Relaxed structures: Mo7Ag

One point defect at a time was put into Mo7Ag: Mo vacancy (site 3 of 3); Ag vacancy; C interstitial. The perfect cell has 32 atoms. Its lattice was held, and the atoms relaxed.

A neutral Mo vacancy (site 3 of 3) in Mo7Ag (P4/mmm), 32-atom cell, relaxed in r2SCAN:
{"group": "Fmmm", "cell": {"a": 12.601, "b": 12.601, "c": 12.768}, "sites": [["Ag", "8d", 0.25, 0, 0.25], ["Ag", "8g", 0.2456, 0, 0.5], ["Mo", "4a", 0, 0, 0], ["Mo", "8c", 0, 0.25, 0.25], ["Mo", "8e", 0.25, 0.25, 0], ["Mo", "8f", 0.25, 0.25, 0.25], ["Mo", "8h", 0, 0.249, 0.5], ["Mo", "8i", 0, 0, 0.2513], ["Mo", "32p", 0.119, 0.1301, 0.3742], ["Mo", "32p", 0.1198, 0.1288, 0.1236]]}

A neutral Mo vacancy (site 3 of 3) in Mo7Ag (P4/mmm), 32-atom cell, relaxed in PBEsol:
{"group": "Fmmm", "cell": {"a": 12.514, "b": 12.514, "c": 12.685}, "sites": [["Ag", "8d", 0.25, 0, 0.25], ["Ag", "8g", 0.2465, 0, 0.5], ["Mo", "4a", 0, 0, 0], ["Mo", "8c", 0, 0.25, 0.25], ["Mo", "8e", 0.25, 0.25, 0], ["Mo", "8f", 0.25, 0.25, 0.25], ["Mo", "8h", 0, 0.2489, 0.5], ["Mo", "8i", 0, 0, 0.2514], ["Mo", "32p", 0.1192, 0.1295, 0.3748], ["Mo", "32p", 0.1199, 0.1289, 0.1238]]}

A neutral Ag vacancy in Mo7Ag (P4/mmm), 32-atom cell, relaxed in r2SCAN:
{"group": "I4/mmm", "cell": {"a": 8.91, "c": 12.768}, "sites": [["Ag", "2a", 0, 0, 0], ["Ag", "4e", 0, 0, 0.2508], ["Mo", "4c", 0, 0.5, 0], ["Mo", "4d", 0, 0.5, 0.25], ["Mo", "8f", 0.25, 0.25, 0.25], ["Mo", "8h", 0.2488, 0.2488, 0], ["Mo", "16n", 0, 0.252, 0.3807], ["Mo", "16n", 0, 0.26, 0.1254]]}

A neutral Ag vacancy in Mo7Ag (P4/mmm), 32-atom cell, relaxed in PBEsol:
{"group": "I4/mmm", "cell": {"a": 8.849, "c": 12.685}, "sites": [["Ag", "2a", 0, 0, 0], ["Ag", "4e", 0, 0, 0.2502], ["Mo", "4c", 0, 0.5, 0], ["Mo", "4d", 0, 0.5, 0.25], ["Mo", "8f", 0.25, 0.25, 0.25], ["Mo", "8h", 0.2487, 0.2487, 0], ["Mo", "16n", 0, 0.2514, 0.3805], ["Mo", "16n", 0, 0.2598, 0.1252]]}

A neutral C interstitial in Mo7Ag (P4/mmm), 32-atom cell, relaxed in r2SCAN:
{"group": "Fmm2", "cell": {"a": 12.601, "b": 12.768, "c": 12.601}, "sites": [["Ag", "4a", 0, 0, 0.1634], ["Ag", "4a", 0, 0, 0.6202], ["Ag", "8c", 0, 0.2492, 0.1266], ["C", "4a", 0, 0, 0.0009], ["Mo", "4a", 0, 0, 0.3839], ["Mo", "4a", 0, 0, 0.842], ["Mo", "8b", 0.25, 0.25, 0.1274], ["Mo", "8b", 0.25, 0.25, 0.382], ["Mo", "8c", 0, 0.2484, 0.878], ["Mo", "8d", 0.249, 0, 0.8786], ["Mo", "8d", 0.2493, 0, 0.1304], ["Mo", "16e", 0.1216, 0.1159, 0.0005], ["Mo", "16e", 0.1315, 0.1297, 0.2627], ["Mo", "16e", 0.1316, 0.1277, 0.7526], ["Mo", "16e", 0.1317, 0.1272, 0.5013]]}

A neutral C interstitial in Mo7Ag (P4/mmm), 32-atom cell, relaxed in PBEsol:
{"group": "Fmm2", "cell": {"a": 12.514, "b": 12.685, "c": 12.514}, "sites": [["Ag", "4a", 0, 0, 0.1636], ["Ag", "4a", 0, 0, 0.6205], ["Ag", "8c", 0, 0.249, 0.1264], ["C", "4a", 0, 0, 0.0015], ["Mo", "4a", 0, 0, 0.3837], ["Mo", "4a", 0, 0, 0.8423], ["Mo", "8b", 0.25, 0.25, 0.1273], ["Mo", "8b", 0.25, 0.25, 0.3824], ["Mo", "8c", 0, 0.2484, 0.878], ["Mo", "8d", 0.249, 0, 0.8783], ["Mo", "8d", 0.2494, 0, 0.1302], ["Mo", "16e", 0.1216, 0.116, 0.0008], ["Mo", "16e", 0.1316, 0.1271, 0.5013], ["Mo", "16e", 0.1316, 0.1282, 0.7524], ["Mo", "16e", 0.1316, 0.1298, 0.2625]]}
